Relaxed structures: In2Cu

Shear strain was applied to In2Cu between [001] and [100]. The strain is the decrease of the right angle between them, in hundredths of a radian. Only the atoms relaxed in the strained cells.

In2Cu (I4/mcm), relaxed in vdW-DF-cx (VASP):
{"group": "I4/mcm", "cell": {"a": 6.589, "c": 5.362}, "sites": [["Cu", "4a", 0, 0, 0.25], ["In", "8h", 0.1625, 0.3375, 0.5]]}

In2Cu (I4/mcm), relaxed in MS-B86bl (VASP):
{"group": "I4/mcm", "cell": {"a": 6.603, "c": 5.377}, "sites": [["Cu", "4a", 0, 0, 0.25], ["In", "8h", 0.1634, 0.3366, 0.5]]}

In2Cu (I4/mcm), relaxed in HISS (our DFT code):
{"group": "I4/mcm", "cell": {"a": 6.657, "c": 5.328}, "sites": [["Cu", "4a", 0, 0, 0.25], ["In", "8h", 0.1633, 0.3367, 0.5]]}

In2Cu (I4/mcm), relaxed in LDA (CP2K):
{"group": "I4/mcm", "cell": {"a": 6.513, "c": 5.282}, "sites": [["Cu", "4a", 0, 0, 0.25], ["In", "8h", 0.1626, 0.3374, 0.5]]}

In2Cu (I4/mcm), +1.5% shear strain between [001] and [100], relaxed in r2SCAN (our DFT code):
{"group": "C2/c", "cell": {"a": 8.454, "b": 6.611, "c": 5.369, "beta": 128.56}, "sites": [["Cu", "4e", 0, 0.0002, 0.25], ["In", "8f", 0.1633, 0.3367, 0.6646]]}

In2Cu (I4/mcm), +1.5% shear strain between [001] and [100], relaxed in PBEsol (our DFT code):
{"group": "C2/c", "cell": {"a": 8.394, "b": 6.568, "c": 5.326, "beta": 128.51}, "sites": [["Cu", "4e", 0, 0.0002, 0.25], ["In", "8f", 0.1628, 0.3372, 0.664]]}

In2Cu (I4/mcm), +1.5% shear strain between [001] and [100], relaxed in HISS (our DFT code):
{"group": "C2/c", "cell": {"a": 8.463, "b": 6.655, "c": 5.329, "beta": 128.16}, "sites": [["Cu", "4e", 0, 0, 0.75], ["In", "8f", 0.1633, 0.3367, 0.6641]]}

In2Cu (I4/mcm), +1.5% shear strain between [001] and [100], relaxed in HSE06 (our DFT code):
{"group": "C2/c", "cell": {"a": 8.5, "b": 6.69, "c": 5.345, "beta": 128.1}, "sites": [["Cu", "4e", 0, 0.0001, 0.75], ["In", "8f", 0.1632, 0.3369, 0.6639]]}

In2Cu (I4/mcm), +3% shear strain between [001] and [100], relaxed in r2SCAN (our DFT code):
{"group": "C2/c", "cell": {"a": 8.391, "b": 6.611, "c": 5.369, "beta": 128.04}, "sites": [["Cu", "4e", 0, 0.0004, 0.25], ["In", "8f", 0.1633, 0.3367, 0.6657]]}

In2Cu (I4/mcm), +3% shear strain between [001] and [100], relaxed in PBEsol (our DFT code):
{"group": "C2/c", "cell": {"a": 8.332, "b": 6.568, "c": 5.326, "beta": 127.99}, "sites": [["Cu", "4e", 0, 0.0003, 0.25], ["In", "8f", 0.1629, 0.3372, 0.665]]}

In2Cu (I4/mcm), +3% shear strain between [001] and [100], relaxed in HISS (our DFT code):
{"group": "C2/c", "cell": {"a": 8.401, "b": 6.655, "c": 5.329, "beta": 127.63}, "sites": [["Cu", "4e", 0, 0.0001, 0.25], ["In", "8f", 0.1632, 0.3368, 0.6649]]}

In2Cu (I4/mcm), +3% shear strain between [001] and [100], relaxed in HSE06 (our DFT code):
{"group": "C2/c", "cell": {"a": 8.438, "b": 6.69, "c": 5.345, "beta": 127.57}, "sites": [["Cu", "4e", 0, 0, 0.25], ["In", "8f", 0.163, 0.337, 0.6647]]}

In2Cu (I4/mcm), +4.5% shear strain between [001] and [100], relaxed in r2SCAN (our DFT code):
{"group": "C2/c", "cell": {"a": 8.329, "b": 6.611, "c": 5.37, "beta": 127.52}, "sites": [["Cu", "4e", 0, 0.0006, 0.25], ["In", "8f", 0.1634, 0.3367, 0.6668]]}

In2Cu (I4/mcm), +4.5% shear strain between [001] and [100], relaxed in PBEsol (our DFT code):
{"group": "C2/c", "cell": {"a": 8.27, "b": 6.568, "c": 5.327, "beta": 127.47}, "sites": [["Cu", "4e", 0, 0.0005, 0.25], ["In", "8f", 0.1629, 0.3372, 0.6661]]}

In2Cu (I4/mcm), +4.5% shear strain between [001] and [100], relaxed in vdW-DF-cx (VASP):
{"group": "C2/c", "cell": {"a": 8.308, "b": 6.59, "c": 5.362, "beta": 127.57}, "sites": [["Cu", "4e", 0, 0.0005, 0.25], ["In", "8f", 0.1626, 0.3375, 0.6658]]}

In2Cu (I4/mcm), +4.5% shear strain between [001] and [100], relaxed in MS-B86bl (VASP):
{"group": "C2/c", "cell": {"a": 8.328, "b": 6.603, "c": 5.378, "beta": 127.6}, "sites": [["Cu", "4e", 0, 0.004, 0.25], ["In", "8f", 0.1633, 0.3364, 0.6675]]}

In2Cu (I4/mcm), +4.5% shear strain between [001] and [100], relaxed in HISS (our DFT code):
{"group": "C2/c", "cell": {"a": 8.339, "b": 6.655, "c": 5.33, "beta": 127.11}, "sites": [["Cu", "4e", 0, 0.0003, 0.25], ["In", "8f", 0.163, 0.3368, 0.6657]]}

In2Cu (I4/mcm), +4.5% shear strain between [001] and [100], relaxed in HSE06 (our DFT code):
{"group": "C2/c", "cell": {"a": 8.375, "b": 6.69, "c": 5.346, "beta": 127.04}, "sites": [["Cu", "4e", 0, 0.0002, 0.25], ["In", "8f", 0.1628, 0.337, 0.6655]]}

In2Cu (I4/mcm), +4.5% shear strain between [001] and [100], relaxed in LDA (CP2K):
{"group": "C2/c", "cell": {"a": 8.201, "b": 6.514, "c": 5.283, "beta": 127.48}, "sites": [["Cu", "4e", 0, 0.0005, 0.25], ["In", "8f", 0.1627, 0.3373, 0.6659]]}
